Computed properties of Ba2SrZnS4 (Cmmm)

Ba2SrZnS4 was modelled from Sr3CaS4 (Cmmm) by replacing 66.7% of the Sr by Ba in an ordered pattern, then replacing Ca by Zn.

How was it computed?
r2SCAN: meta-GGA DFT (our DFT code), gave the structure
G0W0@r2SCAN: many-body GW (VASP), at the r2SCAN geometry
PBEsol: plane-wave DFT (our DFT code), relaxed for itself

Computing times, on virtual CPUs of a shared AMD EPYC server
Method | k-points | One run
r2SCAN (our DFT code) | 4×4×6 | 44 s on 1 CPU
PBEsol (our DFT code) | 4×4×6 | 31 s on 1 CPU
r2SCAN+rVV10 (VASP) | 4×4×6 | not given
mTASK (VASP) | 4×4×6 | not given
HSE06 (our DFT code) | 2×2×3 | 33 s on 1 CPU
RS-DDH (our DFT code) | 2×2×3 | 33 s on 1 CPU
G0W0@r2SCAN (VASP) | 2×2×4 | not given
evGW0@r2SCAN (VASP) | 2×2×4 | not given
One run is the wall time to compute the 8-atom cell from scratch, at fixed geometry with those k-points, plus any analysis of its bands, orbitals and charges, which differs between methods. One run of RS-DDH (our DFT code) leaves out the run for its permittivity.

A machine-learned potential finds that this structure, once disturbed, distorts and gains at least 122 meV per atom. The G0W0@r2SCAN gap is rough, as its basis and k-mesh aren't fully converged. The formation energy's elemental references include the S8 molecule.

Where are the atoms?
{"space_group": "Cmmm (No. 65)", "abc_angstrom": [8.646, 13.041, 4.11], "angles": [90, 90, 90], "sites": [["S", "4h", 0.3018, 0, 0.5], ["S", "4i", 0, 0.2181, 0], ["Zn", "2b", 0, 0.5, 0], ["Sr", "2a", 0, 0, 0], ["Ba", "4f", 0.25, 0.25, 0.5]]}

What is known of its stability?
At 0 K, r2SCAN finds it unstable, with imaginary vibration at the zone centre (down to 129i cm⁻¹).

What does the calculation predict?
Method | Band gap (eV) | Formation energy (eV/atom) | Volume per atom (Å³) | Harmonic-mean electron mass (m_e)
r2SCAN | 1.64 | −1.787 | 28.96 | 0.265
G0W0@r2SCAN | 2.60 | n/a | n/a | n/a
PBEsol | 1.17 | −1.556 | 27.81 | 0.221

In r2SCAN the gap is direct; the valence edge is mainly S p; the conduction edge is mainly Zn s and Sr s. The self-consistent evGW0@r2SCAN in the program VASP gives a band gap of 2.72 eV. mTASK in the program VASP disagrees on the harmonic-mean electron mass, giving 0.408 m_e.